Relaxed structures: SrAg2Al3

In SrAg2Al3, one Ag atom in 12 was replaced by Cu, Zn or Au. All runs used one cell of 36 atoms, in which the atoms and the lattice relaxed.

SrAg2Al3 (P6/mmm), relaxed in HSE06:
{"group": "P6/mmm", "cell": {"a": 5.647, "c": 4.435}, "sites": [["Ag", "2c", "1/3", "2/3", 0], ["Al", "3g", 0, 0.5, 0.5], ["Sr", "1a", 0, 0, 0]]}

SrAg2Al3 (P6/mmm), relaxed in HSEsol:
{"group": "P6/mmm", "cell": {"a": 5.595, "c": 4.387}, "sites": [["Ag", "2c", "1/3", "2/3", 0], ["Al", "3g", 0, 0.5, 0.5], ["Sr", "1a", 0, 0, 0]]}

Cu substituting for Ag in SrAg2Al3 (P6/mmm), 1 in 12, relaxed in r2SCAN:
{"group": "R32", "cell": {"a": 9.732, "c": 26.332}, "sites": [["Ag", "3a", 0, 0, 0], ["Ag", "6c", 0, 0, 0.1668], ["Ag", "6c", 0, 0, 0.3344], ["Ag", "9d", 0, 0.3348, 0], ["Ag", "9e", 0, 0.3366, 0.5], ["Al", "18f", 0.0001, 0.164, 0.4194], ["Al", "18f", 0.0005, 0.1669, 0.7497], ["Al", "18f", 0.0007, 0.1673, 0.9168], ["Cu", "3b", 0, 0, 0.5], ["Sr", "9d", 0, 0.6665, 0], ["Sr", "9e", 0, 0.67, 0.5]]}

Cu substituting for Ag in SrAg2Al3 (P6/mmm), 1 in 12, relaxed in PBEsol:
{"group": "R32", "cell": {"a": 9.678, "c": 26.098}, "sites": [["Ag", "3b", 0, 0, 0.5], ["Ag", "6c", 0, 0, 0.1656], ["Ag", "6c", 0, 0, 0.3332], ["Ag", "9d", 0, 0.3372, 0], ["Ag", "9e", 0, 0.335, 0.5], ["Al", "18f", 0.0002, 0.1642, 0.9194], ["Al", "18f", 0.0004, 0.1668, 0.2497], ["Al", "18f", 0.0006, 0.1672, 0.4168], ["Cu", "3a", 0, 0, 0], ["Sr", "9d", 0, 0.6703, 0], ["Sr", "9e", 0, 0.6665, 0.5]]}

Cu substituting for Ag in SrAg2Al3 (P6/mmm), 1 in 12, relaxed in HSE06:
{"group": "R32", "cell": {"a": 9.766, "c": 26.468}, "sites": [["Ag", "3a", 0, 0, 0], ["Ag", "6c", 0, 0, 0.1668], ["Ag", "6c", 0, 0, 0.3342], ["Ag", "9d", 0, 0.3346, 0], ["Ag", "9e", 0, 0.3363, 0.5], ["Al", "18f", 0.0002, 0.1641, 0.4191], ["Al", "18f", 0.0009, 0.1672, 0.7497], ["Al", "18f", 0.0011, 0.1675, 0.9167], ["Cu", "3b", 0, 0, 0.5], ["Sr", "9d", 0, 0.6665, 0], ["Sr", "9e", 0, 0.6701, 0.5]]}

Cu substituting for Ag in SrAg2Al3 (P6/mmm), 1 in 12, relaxed in HSEsol:
{"group": "R32", "cell": {"a": 9.675, "c": 26.183}, "sites": [["Ag", "3b", 0, 0, 0.5], ["Ag", "6c", 0, 0, 0.1658], ["Ag", "6c", 0, 0, 0.3332], ["Ag", "9d", 0, 0.3368, 0], ["Ag", "9e", 0, 0.3346, 0.5], ["Al", "18f", 0.0003, 0.1643, 0.9191], ["Al", "18f", 0.0005, 0.167, 0.2497], ["Al", "18f", 0.0007, 0.1672, 0.4168], ["Cu", "3a", 0, 0, 0], ["Sr", "9d", 0, 0.6701, 0], ["Sr", "9e", 0, 0.6664, 0.5]]}

Zn substituting for Ag in SrAg2Al3 (P6/mmm), 1 in 12, relaxed in r2SCAN:
{"group": "R32", "cell": {"a": 9.752, "c": 26.38}, "sites": [["Ag", "3a", 0, 0, 0], ["Ag", "6c", 0, 0, 0.1669], ["Ag", "6c", 0, 0, 0.3341], ["Ag", "9d", 0, 0.333, 0], ["Ag", "9e", 0, 0.3359, 0.5], ["Al", "18f", 0, 0.166, 0.4175], ["Al", "18f", 0.0014, 0.1673, 0.7497], ["Al", "18f", 0.0014, 0.1672, 0.9166], ["Sr", "9d", 0, 0.6663, 0], ["Sr", "9e", 0, 0.6689, 0.5], ["Zn", "3b", 0, 0, 0.5]]}

Zn substituting for Ag in SrAg2Al3 (P6/mmm), 1 in 12, relaxed in PBEsol:
{"group": "R32", "cell": {"a": 9.697, "c": 26.139}, "sites": [["Ag", "3b", 0, 0, 0.5], ["Ag", "6c", 0, 0, 0.166], ["Ag", "6c", 0, 0, 0.3331], ["Ag", "9d", 0, 0.3363, 0], ["Ag", "9e", 0, 0.3331, 0.5], ["Al", "18f", 0, 0.1661, 0.9174], ["Al", "18f", 0.0016, 0.1674, 0.2497], ["Al", "18f", 0.0016, 0.1673, 0.4166], ["Sr", "9d", 0, 0.6693, 0], ["Sr", "9e", 0, 0.6663, 0.5], ["Zn", "3a", 0, 0, 0]]}

Zn substituting for Ag in SrAg2Al3 (P6/mmm), 1 in 12, relaxed in HSE06:
{"group": "R32", "cell": {"a": 9.784, "c": 26.512}, "sites": [["Ag", "3b", 0, 0, 0.5], ["Ag", "6c", 0, 0, 0.1661], ["Ag", "6c", 0, 0, 0.3331], ["Ag", "9d", 0, 0.3354, 0], ["Ag", "9e", 0, 0.3329, 0.5], ["Al", "18f", 0, 0.1661, 0.9173], ["Al", "18f", 0.0018, 0.1675, 0.2498], ["Al", "18f", 0.0018, 0.1674, 0.4166], ["Sr", "9d", 0, 0.6687, 0], ["Sr", "9e", 0, 0.6663, 0.5], ["Zn", "3a", 0, 0, 0]]}

Zn substituting for Ag in SrAg2Al3 (P6/mmm), 1 in 12, relaxed in HSEsol:
{"group": "R32", "cell": {"a": 9.695, "c": 26.23}, "sites": [["Ag", "3b", 0, 0, 0.5], ["Ag", "6c", 0, 0, 0.1661], ["Ag", "6c", 0, 0, 0.3331], ["Ag", "9d", 0, 0.3357, 0], ["Ag", "9e", 0, 0.3328, 0.5], ["Al", "18f", 0.0001, 0.1662, 0.9173], ["Al", "18f", 0.0017, 0.1674, 0.2498], ["Al", "18f", 0.0018, 0.1673, 0.4166], ["Sr", "9d", 0, 0.6689, 0], ["Sr", "9e", 0, 0.6663, 0.5], ["Zn", "3a", 0, 0, 0]]}

Au substituting for Ag in SrAg2Al3 (P6/mmm), 1 in 12, relaxed in r2SCAN:
{"group": "R32", "cell": {"a": 9.75, "c": 26.431}, "sites": [["Ag", "3a", 0, 0, 0], ["Ag", "6c", 0, 0, 0.1668], ["Ag", "6c", 0, 0, 0.3344], ["Ag", "9d", 0, 0.3334, 0], ["Ag", "9e", 0, 0.339, 0.5], ["Al", "18f", 0, 0.1667, 0.5823], ["Al", "18f", 0.0007, 0.1668, 0.2504], ["Al", "18f", 0.0008, 0.1671, 0.0833], ["Au", "3b", 0, 0, 0.5], ["Sr", "9d", 0, 0.6666, 0], ["Sr", "9e", 0, 0.6686, 0.5]]}

Au substituting for Ag in SrAg2Al3 (P6/mmm), 1 in 12, relaxed in PBEsol:
{"group": "R32", "cell": {"a": 9.695, "c": 26.197}, "sites": [["Ag", "3a", 0, 0, 0], ["Ag", "6c", 0, 0, 0.1668], ["Ag", "6c", 0, 0, 0.3343], ["Ag", "9d", 0, 0.3334, 0], ["Ag", "9e", 0, 0.3385, 0.5], ["Al", "18f", 0, 0.1669, 0.5825], ["Al", "18f", 0.0006, 0.1668, 0.2503], ["Al", "18f", 0.0007, 0.167, 0.0833], ["Au", "3b", 0, 0, 0.5], ["Sr", "9d", 0, 0.6667, 0], ["Sr", "9e", 0, 0.6685, 0.5]]}

Au substituting for Ag in SrAg2Al3 (P6/mmm), 1 in 12, relaxed in HSE06:
{"group": "R32", "cell": {"a": 9.782, "c": 26.546}, "sites": [["Ag", "3b", 0, 0, 0.5], ["Ag", "6c", 0, 0, 0.1656], ["Ag", "6c", 0, 0, 0.3332], ["Ag", "9d", 0, 0.3388, 0], ["Ag", "9e", 0, 0.3334, 0.5], ["Al", "18f", 0.0001, 0.1667, 0.0822], ["Al", "18f", 0.0009, 0.1669, 0.7504], ["Al", "18f", 0.001, 0.1672, 0.5833], ["Au", "3a", 0, 0, 0], ["Sr", "9d", 0, 0.6686, 0], ["Sr", "9e", 0, 0.6666, 0.5]]}

Au substituting for Ag in SrAg2Al3 (P6/mmm), 1 in 12, relaxed in HSEsol:
{"group": "R32", "cell": {"a": 9.691, "c": 26.267}, "sites": [["Ag", "3b", 0, 0, 0.5], ["Ag", "6c", 0, 0, 0.1657], ["Ag", "6c", 0, 0, 0.3332], ["Ag", "9d", 0, 0.3383, 0], ["Ag", "9e", 0, 0.3334, 0.5], ["Al", "18f", 0.0001, 0.1667, 0.0823], ["Al", "18f", 0.0007, 0.1668, 0.7504], ["Al", "18f", 0.0008, 0.1671, 0.5833], ["Au", "3a", 0, 0, 0], ["Sr", "9d", 0, 0.6683, 0], ["Sr", "9e", 0, 0.6666, 0.5]]}
